Relaxed structures: HfSiO4

In HfSiO4, one Hf atom in 4 was replaced by Al, Yb or Bi. All runs used one cell of 24 atoms, in which the atoms and the lattice relaxed.

Al substituting for Hf in HfSiO4 (F-43m), 1 in 4, spin-polarized, relaxed in PBEsol (VASP):
{"group": "P-43m", "cell": {"a": 8.082}, "sites": [["Al", "1a", 0, 0, 0], ["Hf", "3c", 0, 0.5, 0.5], ["O", "4e", 0.1248, 0.1248, 0.1248], ["O", "12i", 0.1296, 0.3592, 0.3592], ["Si", "4e", 0.2398, 0.2398, 0.2398]]}

Bi substituting for Hf in HfSiO4 (F-43m), 1 in 4, spin-polarized, relaxed in PBEsol (VASP):
24
Lattice="0.0597 7.9882 -0.0128 0.0011 -0.0128 7.9778 8.1068 0.0597 0.0011" pbc="T T T"
O 2.975 1.387 0.216
Si 8.136 4.234 0.239
O 6.922 5.174 0.794
O 4.659 7.39 1.093
O 0.858 3.64 1.549
Bi 2.046 1.961 2.004
Hf 5.773 6.104 2.02
O 0.721 0.378 2.47
O 4.683 4.787 2.91
O 6.847 7.039 3.314
O 3.562 2.378 3.458
Si 8.115 7.928 3.821
Si 4.133 3.79 4.076
O 7.532 1.186 4.742
O 0.984 6.95 4.736
O 2.989 4.576 4.92
O 5.353 3.374 5.076
Hf 2.075 5.927 5.937
Hf 6.419 2.089 6.036
O 3.332 7.1 6.797
O 5.263 0.859 6.957
O 7.517 2.994 7.339
O 0.992 5.056 7.26
Si 4.028 0.18 7.777
